Relaxed structures: MgLaNi2As2

In MgLaNi2As2, every Mg atom was replaced by Al or Zn. Each began in the structure of MgLaNi2As2, and the atoms and the lattice relaxed within its symmetry.

MgLaNi2As2 (P-3m1), relaxed in BLYP (VASP):
{"group": "P-3m1", "cell": {"a": 4.172, "c": 7.55}, "sites": [["As", "2d", "1/3", "2/3", 0.7289], ["La", "1a", 0, 0, 0], ["Mg", "1b", 0, 0, 0.5], ["Ni", "2d", "1/3", "2/3", 0.3088]]}

MgLaNi2As2 (P-3m1), relaxed in MS0 (VASP):
{"group": "P-3m1", "cell": {"a": 4.117, "c": 6.94}, "sites": [["As", "2d", "1/3", "2/3", 0.7157], ["La", "1a", 0, 0, 0], ["Mg", "1b", 0, 0, 0.5], ["Ni", "2d", "1/3", "2/3", 0.3354]]}

MgLaNi2As2 (P-3m1), relaxed in HISS (our DFT code):
{"group": "P-3m1", "cell": {"a": 4.133, "c": 6.912}, "sites": [["As", "2d", "1/3", "2/3", 0.7156], ["La", "1a", 0, 0, 0], ["Mg", "1b", 0, 0, 0.5], ["Ni", "2d", "1/3", "2/3", 0.3371]]}

MgLaNi2As2 (P-3m1), relaxed in LDA (CP2K):
{"group": "P-3m1", "cell": {"a": 4.067, "c": 6.93}, "sites": [["As", "2d", "1/3", "2/3", 0.7193], ["La", "1a", 0, 0, 0], ["Mg", "1b", 0, 0, 0.5], ["Ni", "2d", "1/3", "2/3", 0.3335]]}

AlLaNi2As2 (P-3m1), unstable to distortion according to a learned potential, relaxed in PBEsol (our DFT code):
{"group": "P-3m1", "cell": {"a": 4.038, "c": 6.964}, "sites": [["Al", "1b", 0, 0, 0.5], ["As", "2d", "1/3", "2/3", 0.7309], ["La", "1a", 0, 0, 0], ["Ni", "2d", "1/3", "2/3", 0.3691]]}

AlLaNi2As2 (P-3m1), unstable to distortion according to a learned potential, relaxed in BLYP (VASP):
{"group": "P-3m1", "cell": {"a": 4.157, "c": 7.288}, "sites": [["Al", "1b", 0, 0, 0.5], ["As", "2d", "1/3", "2/3", 0.7362], ["La", "1a", 0, 0, 0], ["Ni", "2d", "1/3", "2/3", 0.3743]]}

AlLaNi2As2 (P-3m1), unstable to distortion according to a learned potential, relaxed in r2SCAN+rVV10 (VASP):
{"group": "P-3m1", "cell": {"a": 4.046, "c": 7.041}, "sites": [["Al", "1b", 0, 0, 0.5], ["As", "2d", "1/3", "2/3", 0.7299], ["La", "1a", 0, 0, 0], ["Ni", "2d", "1/3", "2/3", 0.3726]]}

AlLaNi2As2 (P-3m1), unstable to distortion according to a learned potential, relaxed in MS0 (VASP):
{"group": "P-3m1", "cell": {"a": 4.042, "c": 6.993}, "sites": [["Al", "1b", 0, 0, 0.5], ["As", "2d", "1/3", "2/3", 0.7286], ["La", "1a", 0, 0, 0], ["Ni", "2d", "1/3", "2/3", 0.3744]]}

AlLaNi2As2 (P-3m1), unstable to distortion according to a learned potential, relaxed in HISS (our DFT code):
{"group": "P-3m1", "cell": {"a": 4.037, "c": 6.998}, "sites": [["Al", "1b", 0, 0, 0.5], ["As", "2d", "1/3", "2/3", 0.7287], ["La", "1a", 0, 0, 0], ["Ni", "2d", "1/3", "2/3", 0.3715]]}

AlLaNi2As2 (P-3m1), unstable to distortion according to a learned potential, relaxed in HSE06 (our DFT code):
{"group": "P-3m1", "cell": {"a": 4.053, "c": 7.01}, "sites": [["Al", "1b", 0, 0, 0.5], ["As", "2d", "1/3", "2/3", 0.7298], ["La", "1a", 0, 0, 0], ["Ni", "2d", "1/3", "2/3", 0.3709]]}

AlLaNi2As2 (P-3m1), unstable to distortion according to a learned potential, relaxed in LDA (CP2K):
{"group": "P-3m1", "cell": {"a": 3.997, "c": 6.956}, "sites": [["Al", "1b", 0, 0, 0.5], ["As", "2d", "1/3", "2/3", 0.7294], ["La", "1a", 0, 0, 0], ["Ni", "2d", "1/3", "2/3", 0.3715]]}

ZnLaNi2As2 (P-3m1), relaxed in PBEsol (our DFT code):
{"group": "P-3m1", "cell": {"a": 4.054, "c": 6.895}, "sites": [["As", "2d", "1/3", "2/3", 0.7267], ["La", "1a", 0, 0, 0], ["Ni", "2d", "1/3", "2/3", 0.3666], ["Zn", "1b", 0, 0, 0.5]]}

ZnLaNi2As2 (P-3m1), relaxed in BLYP (VASP):
{"group": "P-3m1", "cell": {"a": 4.198, "c": 7.197}, "sites": [["As", "2d", "1/3", "2/3", 0.7321], ["La", "1a", 0, 0, 0], ["Ni", "2d", "1/3", "2/3", 0.3661], ["Zn", "1b", 0, 0, 0.5]]}

ZnLaNi2As2 (P-3m1), relaxed in r2SCAN+rVV10 (VASP):
{"group": "P-3m1", "cell": {"a": 4.069, "c": 6.978}, "sites": [["As", "2d", "1/3", "2/3", 0.726], ["La", "1a", 0, 0, 0], ["Ni", "2d", "1/3", "2/3", 0.3686], ["Zn", "1b", 0, 0, 0.5]]}

ZnLaNi2As2 (P-3m1), relaxed in MS0 (VASP):
{"group": "P-3m1", "cell": {"a": 4.052, "c": 6.938}, "sites": [["As", "2d", "1/3", "2/3", 0.7233], ["La", "1a", 0, 0, 0], ["Ni", "2d", "1/3", "2/3", 0.3667], ["Zn", "1b", 0, 0, 0.5]]}

ZnLaNi2As2 (P-3m1), relaxed in HISS (our DFT code):
{"group": "P-3m1", "cell": {"a": 4.064, "c": 6.946}, "sites": [["As", "2d", "1/3", "2/3", 0.7219], ["La", "1a", 0, 0, 0], ["Ni", "2d", "1/3", "2/3", 0.3638], ["Zn", "1b", 0, 0, 0.5]]}

ZnLaNi2As2 (P-3m1), relaxed in HSE06 (our DFT code):
{"group": "P-3m1", "cell": {"a": 4.081, "c": 6.955}, "sites": [["As", "2d", "1/3", "2/3", 0.7232], ["La", "1a", 0, 0, 0], ["Ni", "2d", "1/3", "2/3", 0.3627], ["Zn", "1b", 0, 0, 0.5]]}

ZnLaNi2As2 (P-3m1), relaxed in LDA (CP2K):
{"group": "P-3m1", "cell": {"a": 4.02, "c": 6.879}, "sites": [["As", "2d", "1/3", "2/3", 0.7266], ["La", "1a", 0, 0, 0], ["Ni", "2d", "1/3", "2/3", 0.3692], ["Zn", "1b", 0, 0, 0.5]]}

ZnLaNi2As2 (P-3m1), held on the lattice of MgLaNi2As2, relaxed in r2SCAN (our DFT code):
{"group": "P-3m1", "cell": {"a": 4.125, "c": 7.054}, "sites": [["As", "2d", "1/3", "2/3", 0.7252], ["La", "1a", 0, 0, 0], ["Ni", "2d", "1/3", "2/3", 0.374], ["Zn", "1b", 0, 0, 0.5]]}

ZnLaNi2As2 (P-3m1), held on the lattice of MgLaNi2As2, relaxed in PBEsol (our DFT code):
{"group": "P-3m1", "cell": {"a": 4.107, "c": 6.935}, "sites": [["As", "2d", "1/3", "2/3", 0.7263], ["La", "1a", 0, 0, 0], ["Ni", "2d", "1/3", "2/3", 0.3702], ["Zn", "1b", 0, 0, 0.5]]}

ZnLaNi2As2 (P-3m1), held on the lattice of MgLaNi2As2, relaxed in BLYP (VASP):
{"group": "P-3m1", "cell": {"a": 4.172, "c": 7.549}, "sites": [["As", "2d", "1/3", "2/3", 0.7331], ["La", "1a", 0, 0, 0], ["Ni", "2d", "1/3", "2/3", 0.3481], ["Zn", "1b", 0, 0, 0.5]]}

ZnLaNi2As2 (P-3m1), held on the lattice of MgLaNi2As2, relaxed in r2SCAN+rVV10 (VASP):
{"group": "P-3m1", "cell": {"a": 4.117, "c": 7.014}, "sites": [["As", "2d", "1/3", "2/3", 0.7257], ["La", "1a", 0, 0, 0], ["Ni", "2d", "1/3", "2/3", 0.3716], ["Zn", "1b", 0, 0, 0.5]]}

ZnLaNi2As2 (P-3m1), held on the lattice of MgLaNi2As2, relaxed in MS0 (VASP):
{"group": "P-3m1", "cell": {"a": 4.117, "c": 6.938}, "sites": [["As", "2d", "1/3", "2/3", 0.7233], ["La", "1a", 0, 0, 0], ["Ni", "2d", "1/3", "2/3", 0.3728], ["Zn", "1b", 0, 0, 0.5]]}

ZnLaNi2As2 (P-3m1), held on the lattice of MgLaNi2As2, relaxed in HISS (our DFT code):
{"group": "P-3m1", "cell": {"a": 4.133, "c": 6.913}, "sites": [["As", "2d", "1/3", "2/3", 0.7213], ["La", "1a", 0, 0, 0], ["Ni", "2d", "1/3", "2/3", 0.3658], ["Zn", "1b", 0, 0, 0.5]]}

ZnLaNi2As2 (P-3m1), held on the lattice of MgLaNi2As2, relaxed in HSE06 (our DFT code):
{"group": "P-3m1", "cell": {"a": 4.142, "c": 6.936}, "sites": [["As", "2d", "1/3", "2/3", 0.7226], ["La", "1a", 0, 0, 0], ["Ni", "2d", "1/3", "2/3", 0.3644], ["Zn", "1b", 0, 0, 0.5]]}

ZnLaNi2As2 (P-3m1), held on the lattice of MgLaNi2As2, relaxed in LDA (CP2K):
{"group": "P-3m1", "cell": {"a": 4.068, "c": 6.929}, "sites": [["As", "2d", "1/3", "2/3", 0.726], ["La", "1a", 0, 0, 0], ["Ni", "2d", "1/3", "2/3", 0.3726], ["Zn", "1b", 0, 0, 0.5]]}
